Trigonal RbScHgBr6 from first principles

The starting structure is a calculated one from the Alexandria database (agm005084831).

How was it computed?
The geometry is from r2SCAN (our DFT code, 500 eV cutoff) under symmetry constraints. Single-point runs followed with the hybrid HSE06 (VASP). Values from PBEsol (our DFT code) follow a separate relaxation.

Computing times, on virtual CPUs of a shared Intel Xeon server
Method | k-points | One run
r2SCAN (our DFT code) | 4×4×3 | 2 min on 1 CPU
PBEsol (our DFT code) | 4×4×3 | 76 s on 1 CPU
LAK (VASP) | 4×4×3 | not given
TM (VASP) | 4×4×3 | not given
N12-SX (VASP) | 2×2×2 | not given
HSE06 (VASP) | 2×2×2 | not given
HSE06+BSE (VASP) | 4×4×3 | not given
One run is the wall time to compute the 9-atom cell from scratch, at fixed geometry with those k-points, plus any analysis of its bands, orbitals and charges, which differs between methods. The time of a method with +BSE in its name includes its semilocal bands and screening, but not the run whose gap it borrows.

Spin-orbit coupling is left out of the properties listed below, though the crystal holds Hg. The formation energy's elemental references include the Br2 molecule.

Where are the atoms?
data_RbScHgBr6
_symmetry_space_group_name_H-M 'P312'
_symmetry_Int_Tables_number 149
_cell_length_a 7.121
_cell_length_b 7.121
_cell_length_c 7.568
_cell_angle_alpha 90
_cell_angle_beta 90
_cell_angle_gamma 120
loop_
_atom_site_label
_atom_site_fract_x
_atom_site_fract_y
_atom_site_fract_z
Sc1 0.6667 0.3333 0.5
Br1 0.3798 0.0174 0.2926
Rb1 0 0 0
Hg1 0.3333 0.6667 0.5

What is known of its stability?
At 0 K, r2SCAN finds no imaginary vibration at the zone centre, though PBEsol finds a vibration that is very soft or unstable.

What does the calculation predict?
Band gap (eV): r2SCAN gives 2.46, HSE06 gives 3.21, PBEsol gives 2.02
Formation energy (eV/atom): r2SCAN gives −1.619, PBEsol gives −1.452
Volume per atom (Å³): r2SCAN gives 36.93, PBEsol gives 35.94
Bulk modulus (GPa): PBEsol gives 13
Harmonic-mean electron mass (m_e): r2SCAN gives 0.782, PBEsol gives 0.632
Mean electronic permittivity: r2SCAN gives 3.34, PBEsol gives 3.68

In r2SCAN the gap is nearly direct; the valence edge is mainly Br p; the conduction edge is mainly Hg s, Sc d and Br p. Local-orbital LDA in the program SIESTA disagrees on the volume per atom, giving 30.92 Å³. Excitons were added by the Bethe-Salpeter equation (HSE06+BSE, in VASP), on r2SCAN bands moved rigidly to the gap of HSE06. In tests, such excitons' binding energies lay 10 to 90% above those of published calculations. The ions are held still. In a polar crystal their screening weakens the real binding, at times severalfold if it is well under 1 eV. HSE06's gap is often 1 to 3 eV too narrow in a wide-gap crystal, and about 1 eV in a thin film, which puts the excitons too low by as much, and an index up to 15% too high. In HSE06+BSE, the lowest direct exciton's binding energy is 1.02 eV and the lowest bright exciton's energy is 2.20 eV. The binding energy counts from the smallest direct gap, and that exciton is bright.